Relaxed structures: WMoSi4

One point defect at a time was put into WMoSi4: Si vacancy (next to 3 Mo, 5 Si and 2 W); Mo vacancy. The perfect cell has 36 atoms. Its lattice was held, and the atoms relaxed.

A neutral Si vacancy (next to 3 Mo, 5 Si and 2 W) in WMoSi4 (C2/m), 36-atom cell, relaxed in PBEsol (VASP):
35
Lattice="1.7886 4.7972 5.9252 1.7886 -4.7972 5.9252 8.4503 0 0.0231" pbc="T T T"
Si 2.411 0 1.056
Si 4.804 0 1.993
Si 9.044 -1.527 2.078
Si 9.044 1.527 2.078
Mo 3.039 -1.639 2.946
Mo 7.164 0 2.942
Mo 3.039 1.639 2.946
Si 1.211 -3.14 3.952
Si 5.41 -1.593 3.971
Si 5.41 1.593 3.971
Si 1.211 3.14 3.952
Si 3.6 -3.195 4.947
Si 7.895 -1.506 4.872
Si 3.476 0 4.887
Si 7.895 1.506 4.872
Si 3.6 3.195 4.947
W 6.024 -3.192 5.923
W 5.991 0 5.939
W 6.024 3.192 5.923
W 10.248 -1.643 6.006
W 10.248 1.643 6.006
Si 8.42 -3.191 6.925
Si 4.191 -1.592 6.919
Si 8.453 0 6.886
Si 4.191 1.592 6.919
Si 8.42 3.191 6.925
Si 6.598 -1.605 7.913
Si 10.83 0 7.942
Si 6.598 1.605 7.913
Mo 9.014 -1.589 8.906
Mo 4.797 0 8.906
Mo 9.014 1.589 8.906
Si 7.213 0 9.887
Si 9.621 0 10.864
W 3.577 0 11.838
